Computed properties of Nb8NiPt3 (I4mm)

This crystal was modelled from Nb2Pd (P4/nmm) by replacing Pd by Pt, then replacing 25% of the Pt by Ni in an ordered pattern.

The geometry is from r2SCAN (500 eV cutoff) under symmetry constraints. Values from the hybrid HISS and PBEsol follow a separate relaxation.

Computing times, on virtual CPUs of a shared AMD EPYC server
Method | k-points | One run
r2SCAN | 6×6×6 | 86 s on 1 CPU
PBEsol | 6×6×6 | 54 s on 1 CPU
HISS | 6×6×6 | 1.7 min on 8 CPUs
One run is the wall time to compute the 12-atom cell from scratch, at fixed geometry with those k-points, plus any analysis of its bands, orbitals and charges, which differs between methods.

The properties listed below are for a state with no moment on Ni. HISS tends to make a metal's bands too wide and its moments too large, so a GGA is often nearer to measurement. HISS is a doubly range-separated hybrid on PBE, with exact exchange only at middle range. The density of states is a broadened average over interpolated bands, and can be 20% or more from the value at the Fermi level itself.

The crystal is tetragonal (I4mm). Its primitive cell in POSCAR format:
Nb8NiPt3
1.0
-3.3184 3.3184 0
-3.3184 -3.3184 0
3.3184 0 9.17
Nb Ni Pt
8 1 3
Direct
0.7944 0.7944 0.0887
0.2912 0.2912 0.0824
0.7088 0.2088 0.9177
0.2088 0.7088 0.9177
0.1141 0.1141 0.7283
0.6144 0.6144 0.7287
0.3865 0.8865 0.2729
0.8865 0.3865 0.2729
0.9568 0.9568 0.4136
0.4558 0.4558 0.4116
0.5414 0.0414 0.5827
0.0414 0.5414 0.5827

Property | Method and value
Formation energy (eV/atom) | r2SCAN gives −0.348, PBEsol gives −0.319
Volume per atom (Å³) | r2SCAN gives 16.83, HISS gives 16.60, PBEsol gives 16.45
Bulk modulus (GPa) | r2SCAN gives 203, PBEsol gives 211
Density of states within 0.4 eV of E_F (states/eV per atom) | r2SCAN gives 0.82, HISS gives 0.64, PBEsol gives 0.85
Shear modulus (GPa) | r2SCAN gives 60, PBEsol gives 61

It has no band gap in r2SCAN, and the states at the Fermi level are mainly Nb d. It has none in HISS either.

At 0 K, PBEsol finds no imaginary vibration at the zone centre.